Relaxed structures: Hf6CN5

In Hf6CN5, a fraction x of the Hf atoms was replaced by Zr. Every composition used one cell of 12 atoms with 6 of these sites, and the atoms and the lattice relaxed.

Hf5ZrCN5 (Cm), relaxed in r2SCAN (VASP):
{"group": "Cm", "cell": {"a": 14.023, "b": 3.214, "c": 6.426, "beta": 103.28}, "sites": [["C", "2a", 0.4991, 0, 0.9996], ["Hf", "2a", 0.0014, 0, 0.7534], ["Hf", "2a", 0.002, 0, 0.2484], ["Hf", "2a", 0.164, 0.5, 0.0816], ["Hf", "2a", 0.3337, 0, 0.4178], ["Hf", "2a", 0.3354, 0, 0.9168], ["N", "2a", 0.169, 0, 0.8413], ["N", "2a", 0.1699, 0, 0.3281], ["N", "2a", 0.3329, 0.5, 0.1684], ["N", "2a", 0.3338, 0.5, 0.665], ["N", "2a", 0.495, 0, 0.4975], ["Zr", "2a", 0.1638, 0.5, 0.582]]}

Hf5ZrCN5 (Cm), relaxed in PBEsol (VASP):
{"group": "Cm", "cell": {"a": 13.938, "b": 3.199, "c": 6.391, "beta": 103.28}, "sites": [["C", "2a", 0.4995, 0, 0.9999], ["Hf", "2a", 0.0007, 0, 0.7524], ["Hf", "2a", 0.0013, 0, 0.2486], ["Hf", "2a", 0.165, 0.5, 0.0821], ["Hf", "2a", 0.3334, 0, 0.4176], ["Hf", "2a", 0.3347, 0, 0.9164], ["N", "2a", 0.1678, 0, 0.8396], ["N", "2a", 0.1686, 0, 0.3287], ["N", "2a", 0.3332, 0.5, 0.1681], ["N", "2a", 0.334, 0.5, 0.6656], ["N", "2a", 0.4966, 0, 0.4982], ["Zr", "2a", 0.1652, 0.5, 0.5828]]}

Hf2Zr4CN5 (C2/m), relaxed in PBEsol (VASP):
{"group": "C2/m", "cell": {"a": 14.039, "b": 3.222, "c": 6.433, "beta": 103.27}, "sites": [["C", "2b", 0, 0.5, 0], ["Hf", "4i", 0.0004, 0, 0.2475], ["N", "2d", 0, 0.5, 0.5], ["N", "4i", 0.1641, 0, 0.8303], ["N", "4i", 0.1653, 0, 0.3339], ["Zr", "4i", 0.1663, 0.5, 0.083], ["Zr", "4i", 0.1674, 0.5, 0.5836]]}

HfZr5CN5 (Cm), relaxed in PBEsol (VASP):
{"group": "Cm", "cell": {"a": 14.067, "b": 3.23, "c": 6.451, "beta": 103.28}, "sites": [["C", "2a", 0.4997, 0, 0.9961], ["Hf", "2a", 0.4996, 0.5, 0.7524], ["N", "2a", 0.0002, 0.5, 0.5057], ["N", "2a", 0.1647, 0, 0.8302], ["N", "2a", 0.1681, 0, 0.3351], ["N", "2a", 0.3333, 0.5, 0.1676], ["N", "2a", 0.334, 0.5, 0.6656], ["Zr", "2a", 0.0005, 0, 0.2482], ["Zr", "2a", 0.1655, 0.5, 0.0831], ["Zr", "2a", 0.1664, 0.5, 0.5823], ["Zr", "2a", 0.3338, 0, 0.4157], ["Zr", "2a", 0.3342, 0, 0.9181]]}

Zr6CN5 (C2/m), relaxed in r2SCAN (VASP):
{"group": "C2/m", "cell": {"a": 14.203, "b": 3.262, "c": 6.517, "beta": 103.29}, "sites": [["C", "2b", 0, 0.5, 0], ["N", "2d", 0, 0.5, 0.5], ["N", "4i", 0.1675, 0, 0.8316], ["N", "4i", 0.1692, 0, 0.3363], ["Zr", "4i", 0.0004, 0, 0.2467], ["Zr", "4i", 0.1644, 0.5, 0.0817], ["Zr", "4i", 0.165, 0.5, 0.5828]]}

Zr6CN5 (C2/m), relaxed in PBEsol (VASP):
{"group": "C2/m", "cell": {"a": 14.096, "b": 3.239, "c": 6.465, "beta": 103.28}, "sites": [["C", "2b", 0, 0.5, 0], ["N", "2d", 0, 0.5, 0.5], ["N", "4i", 0.1671, 0, 0.832], ["N", "4i", 0.1686, 0, 0.3355], ["Zr", "4i", 0.0004, 0, 0.2481], ["Zr", "4i", 0.1653, 0.5, 0.0822], ["Zr", "4i", 0.1655, 0.5, 0.5829]]}
